Relaxed structures: In6AlP2As5

One point defect at a time was put into In6AlP2As5: As vacancy (site 4 of 5); In vacancy (site 6 of 6). The perfect cell has 28 atoms. Its lattice was held, and the atoms relaxed.

In6AlP2As5 (P1), relaxed in PBEsol (VASP):
28
Lattice="-6.9862 2.1112 -0.0028 0 8.4447 0 1.2651 4.2223 -12.6038" pbc="T T T"
As 1.185 4.222 -12.421
As 1.185 8.444 -12.421
Al 0.566 6.333 -11.235
Al 0.566 10.556 -11.235
P -1.774 6.333 -10.788
P -1.774 10.556 -10.788
In -2.46 4.222 -9.501
In -2.46 8.445 -9.501
As -5.09 8.446 -9.162
As -5.09 12.669 -9.162
In -5.755 6.336 -7.748
In -5.755 10.558 -7.748
P -1.266 4.221 -7.248
P -1.266 8.443 -7.248
In -1.872 6.332 -5.938
In -1.872 10.554 -5.938
As -4.447 6.333 -5.47
As -4.447 10.555 -5.47
In -5.075 4.222 -4.056
In -5.075 8.444 -4.056
As -0.662 2.112 -3.602
As -0.662 6.334 -3.602
In -1.27 4.223 -2.175
In -1.27 8.446 -2.175
As -3.853 4.222 -1.735
As -3.853 8.444 -1.735
In -4.464 2.111 -0.314
In -4.464 6.333 -0.314

A neutral As vacancy (site 4 of 5) in In6AlP2As5 (P1), 28-atom cell, relaxed in PBEsol (VASP):
27
Lattice="-6.9862 2.1112 -0.0028 0 8.4447 0 1.2651 4.2223 -12.6038" pbc="T T T"
As 1.019 12.647 -12.576
As 1.183 8.473 -12.448
Al 0.52 6.307 -11.297
Al 0.59 10.593 -11.212
P -1.869 6.293 -10.988
P -1.758 10.565 -10.771
In -2.498 8.386 -9.572
In -2.454 4.265 -9.509
As -5.133 8.439 -9.197
As -5.082 12.704 -9.084
In -5.769 10.534 -7.717
In -5.691 6.401 -7.62
P -1.237 4.25 -7.251
P -1.298 8.435 -7.284
In -1.885 10.582 -5.958
In -1.805 6.334 -5.871
As -4.447 10.515 -5.404
As -4.392 6.522 -5.273
In -5.083 4.266 -4.117
As -0.695 2.03 -3.598
As -0.426 6.366 -3.577
In -4.653 8.612 -3.485
In -1.214 4.235 -2.27
In -1.681 8.331 -2.292
As -3.817 4.206 -1.802
In -4.592 1.938 -0.613
In -4.457 6.22 -0.271

A neutral In vacancy (site 6 of 6) in In6AlP2As5 (P1), 28-atom cell, spin-polarized, relaxed in PBEsol (VASP):
27
Lattice="-6.9862 2.1112 -0.0028 0 8.4447 0 1.2651 4.2223 -12.6038" pbc="T T T"
As 1.217 8.443 -12.5
Al 0.578 6.282 -11.376
Al 0.559 10.563 -11.325
P -1.767 6.313 -10.846
P -1.774 10.559 -10.803
In -2.435 4.23 -9.471
In -2.461 8.425 -9.529
As -5.11 8.413 -9.23
As -5.096 12.692 -9.197
In -5.787 10.546 -7.777
In -5.769 6.344 -7.715
P -1.286 4.254 -7.155
P -1.303 8.442 -7.229
In -1.849 6.378 -5.757
In -1.849 10.551 -5.823
As -4.479 10.541 -5.473
As -4.503 6.369 -5.39
In -5.228 4.2 -4.021
In -5.129 8.493 -3.878
As -0.798 1.832 -3.396
As -0.752 6.681 -3.311
In -1.244 4.239 -2.302
As -3.38 8.43 -1.861
As -3.84 4.207 -1.766
In -4.452 1.987 -0.425
In -4.405 6.425 -0.404
As -0.131 8.39 -0.056
